Computed properties of Mg5RhIn2 (Amm2)

This crystal was derived from Rh3In (P63/mmc) by replacing 83.3% of the Rh by Mg in an ordered pattern.

r2SCAN: meta-GGA DFT (VASP), gave the structure
SevenNet-0: machine-learned potential, relaxed for itself
AM05: plane-wave DFT (VASP), relaxed for itself

Computing times, on virtual CPUs of a shared Intel Xeon server
Method | k-points | One run
r2SCAN (VASP) | 8×8×8 | not given
r2SCAN (GPAW) | 8×8×8 | 5.5 min on 8 CPUs
AM05 (VASP) | 8×8×8 | not given
SCAN+rVV10 (VASP) | 8×8×8 | not given
SevenNet-0 | n/a | under 1 s on 1 CPU
PBEsol+DMFT (w2dynamics) | 8×6×6 | not given
One run is the wall time to compute the 8-atom cell from scratch, at fixed geometry with those k-points, plus any analysis of its bands, orbitals and charges, which differs between methods. DMFT's k-points and times are for primitive cells, which can have fewer atoms, and one run covers its bands and all the iterations of its loop.

The density of states is a broadened average over interpolated bands, and can be 20% or more from the value at the Fermi level itself.

The crystal is orthorhombic (Amm2). Its primitive cell in POSCAR format:
Mg5RhIn2
1.0
6.0605 0.0304 0
-3.004 5.2637 0
0 0 4.84
Mg Rh In
5 1 2
Direct
0.8345 0.6677 0.25
0.1459 0.3241 0.75
0.166 0.834 0.75
0.3323 0.1655 0.25
0.6759 0.8541 0.75
0.8436 0.1564 0.25
0.3327 0.6673 0.25
0.669 0.331 0.75

At 0 K, SevenNet-0 finds it unstable, with imaginary vibration at the zone centre (down to 30i cm⁻¹). Its r2SCAN energy of mixing from Rh3In and Mg3In in the P63/mmc structure is −106 meV/atom.

Formation energy (eV/atom): r2SCAN gives −0.229, SevenNet-0 gives −0.174, AM05 gives −0.174
Volume per atom (Å³): r2SCAN gives 19.36, SevenNet-0 gives 20.17, AM05 gives 19.26
Density of states within 0.4 eV of E_F (states/eV per atom): r2SCAN gives 0.29, AM05 gives 0.32

It has no band gap in r2SCAN. Dynamical mean-field theory (PBEsol+DMFT in w2dynamics; U = 4.5 eV and J = 0.67 eV on Rh d) describes the paramagnet at 600 K. Such results depend on U and J. The paramagnet is a Fermi liquid. It has a mass enhancement of 1.0 and no large unscreened d moment.